Crystal record: ZrHfS2Te2 (P3m1)

This crystal was derived from ZrSnS2Te2 (P3m1; itself made from SnS2 by substitution) by replacing Sn by Hf.

PBE+D3(BJ): plane-wave DFT (VASP), gave the structure

Computing times, on virtual CPUs of a shared server
Method | k-points | One run
PBE+D3(BJ) (VASP) | 12×12×3 | 2.3 min on 1 CPU
MS2 (VASP) | 12×12×3 | 5.6 min on 2 CPUs
One run is the wall time to compute the 6-atom cell from scratch, at fixed geometry with those k-points, plus any analysis of its bands, orbitals and charges, which differs between methods.

The density of states is a broadened average over interpolated bands, and can be 20% or more from the value at the Fermi level itself. The formation energy's elemental references include the S8 molecule.

Property | PBE+D3(BJ)
Formation energy (eV/atom) | −1.250
Volume per atom (Å³) | 25.54
Density of states at E_F (states/eV per atom) | 0.21

It has no band gap in PBE+D3(BJ), and the states at the Fermi level are mainly Zr d and Hf d.

Trigonal, P3m1 (No. 156), with a = 3.759 Å, c = 12.522 Å
S 1b (1/3, 2/3, 0.2591), 1a (0, 0, 0.4889)
Zr 1b (1/3, 2/3, 0.5940)
Hf 1c (2/3, 1/3, 0.1557)
Te 1c (2/3, 1/3, 0.7489), 1a (0, 0, 0.0033)